Tetragonal PdInSi from first principles

This crystal was modelled from CuInSn (I4mm; itself made from In by substitution) by replacing Sn by Si, then replacing Cu by Au, then replacing Au by Pd.

Method
The geometry is from PBEsol (GPAW, 600 eV cutoff) under symmetry constraints. Values from the machine-learned potential PET-OMat-S and PW91 (VASP) follow a separate relaxation.

Computing times, on virtual CPUs of a shared server
Method | k-points | One run
PBEsol (GPAW) | 12×12×12 | 5.3 min on 2 CPUs
PW91 (VASP) | 12×12×12 | not given
r2SCAN (VASP) | 12×12×12 | not given
PET-OMat-S | n/a | under 1 s on 1 CPU
One run is the wall time to compute the 3-atom cell from scratch, at fixed geometry with those k-points, plus any analysis of its bands, orbitals and charges, which differs between methods.

A machine-learned potential finds that this structure, once disturbed, distorts and gains at least 120 meV per atom. The density of states is a broadened average over interpolated bands, and can be 20% or more from the value at the Fermi level itself. The Fermi velocity is from interpolated bands, which at times puts it 10 to 20% too low.

Properties
Formation energy (eV/atom): PBEsol gives −0.166, PET-OMat-S gives −0.139, PW91 gives −0.104
Volume per atom (Å³): PBEsol gives 17.49, PET-OMat-S gives 18.29, PW91 gives 18.67
Density of states at E_F (states/eV per atom): PBEsol gives 0.41, PW91 gives 0.41
Mean Fermi velocity (10⁵ m/s): PBEsol gives 9.1, PW91 gives 9.1

It has no band gap in PBEsol.

Stability
At 0 K, PET-OMat-S finds it unstable against strain.

Structure
data_PdInSi
_symmetry_space_group_name_H-M 'I4mm'
_symmetry_Int_Tables_number 107
_cell_length_a 3.098
_cell_length_b 3.098
_cell_length_c 10.935
_cell_angle_alpha 90
_cell_angle_beta 90
_cell_angle_gamma 90
loop_
_atom_site_label
_atom_site_fract_x
_atom_site_fract_y
_atom_site_fract_z
Pd1 0 0 0.9764
In1 0 0 0.6624
Si1 0 0 0.3612